Crystal record: RuCo6 (R-3)

The starting structure is that of Co (Fm-3m), with 1/7 of the Co replaced by Ru in one ordered arrangement.

Method
We optimised the atoms and lattice with plane-wave r2SCAN in our DFT code, keeping the symmetry. We then ran the hybrid HSE06 (our DFT code) on the result. For comparison we relaxed it with PBEsol (our DFT code).

Computing times, on virtual CPUs of a shared AMD EPYC server
Method | k-points | One run
r2SCAN (our DFT code) | 9×9×9 | 2.5 min on 1 CPU
r2SCAN (VASP) | 9×9×9 | not given
PBEsol (our DFT code) | 9×9×9 | 1.7 min on 1 CPU
r2SCAN+rVV10 (our DFT code) | 9×9×9 | 67 s on 1 CPU
HSE06 (our DFT code) | 9×9×9 | 59 s on 16 CPUs
PBEsol+DMFT (w2dynamics) | 8×8×8 | not given
One run is the wall time to compute the 7-atom cell from scratch, at fixed geometry with those k-points, plus any analysis of its bands, orbitals and charges, which differs between methods. DMFT's k-points and times are for primitive cells, which can have fewer atoms, and one run covers its bands and all the iterations of its loop.

r2SCAN tends to overstate a metal's moments. HSE06 tends to make a metal's bands too wide and its moments too large, so a GGA is often nearer to measurement. Bulk RuCo6 was computed with parallel spins. At its relaxed geometry under PBEsol, one antiparallel start ends about 20 meV per magnetic atom higher, and no other order was tried. That test may not hold for r2SCAN, which finds much larger moments.

Structure
The crystal is trigonal (R-3). Its primitive cell in fractional coordinates:
a, b, c = 4.381, 4.381, 4.381 Å; α, β, γ = 99.58°, 99.58°, 99.58°
Co 0.6461 0.7952 0.0744
Co 0.2048 0.9256 0.3539
Co 0.7952 0.0744 0.6461
Co 0.3539 0.2048 0.9256
Co 0.9256 0.3539 0.2048
Co 0.0744 0.6461 0.7952
Ru 0.5 0.5 0.5

Properties
Property | Method and value
Formation energy (eV/atom) | r2SCAN gives 0.048, PBEsol gives 0.107
Spin moment per atom (μB) | r2SCAN gives 1.80, HSE06 gives 1.85, PBEsol gives 1.15
Volume per atom (Å³) | r2SCAN gives 11.44, PBEsol gives 10.75
Bulk modulus (GPa) | PBEsol gives 221

It has no band gap in r2SCAN, and the states at the Fermi level are mainly Co d. It has none in HSE06 either. Local-orbital PBEsol in the program CP2K has no result, as it didn't converge within the allowed steps. Dynamical mean-field theory (PBEsol+DMFT in w2dynamics; U = 7.3 eV and J = 0.88 eV on Co d; U = 4.7 eV and J = 0.62 eV on Ru d) describes the paramagnet at 600 K. Such results depend on U and J. The paramagnet is a Fermi liquid. It has a mass enhancement of 2.1 and no large unscreened d moment.

Stability
At 0 K, PBEsol finds no imaginary vibration at the zone centre. In r2SCAN it is unstable against its elements.